Hf6Ta2Si3Ge (C2)

Hf6Ta2Si3Ge was built from Hf3TaSi2 (Fmm2) by replacing 25% of the Si by Ge in an ordered pattern.

Method
We optimised the atoms and lattice with plane-wave r2SCAN in our DFT code, keeping the symmetry. For comparison we relaxed it with the hybrid HSE06 (our DFT code) and the machine-learned potential PET-OMAD-S.

Computing times, on virtual CPUs of a shared AMD EPYC server
Method | k-points | One run
r2SCAN (our DFT code) | 6×5×5 | 3.4 min on 1 CPU
v2-sregTM (VASP) | 6×5×5 | not given
HISS (our DFT code) | 6×5×5 | 3.4 min on 8 CPUs
HSE06 (our DFT code) | 6×5×5 | 2.8 min on 8 CPUs
PET-OMAD-S | n/a | under 1 s on 1 CPU
One run is the wall time to compute the 12-atom cell from scratch, at fixed geometry with those k-points, plus any analysis of its bands, orbitals and charges, which differs between methods.

HSE06 tends to make a metal's bands too wide and its moments too large, so a GGA is often nearer to measurement. The density of states is a broadened average over interpolated bands, and can be 20% or more from the value at the Fermi level itself. The k-mesh alone can make changes of about 3% in the density of states, so its trend here is hardly resolved.

Structure
The crystal is monoclinic (C2). Its primitive cell in fractional coordinates:
a, b, c = 5.178, 6.445, 6.445 Å; α, β, γ = 91.04°, 90.03°, 90.03°
Ge 0.75 0.6549 0.8451
Si 0.25 0.1549 0.3451
Si 0.25 0.6546 0.8454
Si 0.75 0.1548 0.3452
Hf 0.0019 0.0014 0.0016
Hf 0.4981 0.4984 0.4986
Hf 0.4977 0.9992 0.6831
Hf 0.0022 0.4957 0.1867
Hf 0.4978 0.3133 0.0043
Hf 0.0023 0.8169 0.5008
Ta 0.496 0.816 0.1889
Ta 0.004 0.3111 0.684

Properties
Formation energy (eV/atom): r2SCAN gives −0.714, HSE06 gives −0.745, PET-OMAD-S gives −0.726
Volume per atom (Å³): r2SCAN gives 17.92, HSE06 gives 18.02, PET-OMAD-S gives 17.68
Bulk modulus (GPa): PET-OMAD-S gives 143
Density of states within 0.4 eV of E_F (states/eV per atom): r2SCAN gives 0.41, HSE06 gives 0.35

It has no band gap in r2SCAN, and the states at the Fermi level are mainly Hf d and Ta d. It has none in HISS or HSE06 either.

Stability
At 0 K, PET-OMAD-S finds no imaginary vibration in a supercell of 24 atoms.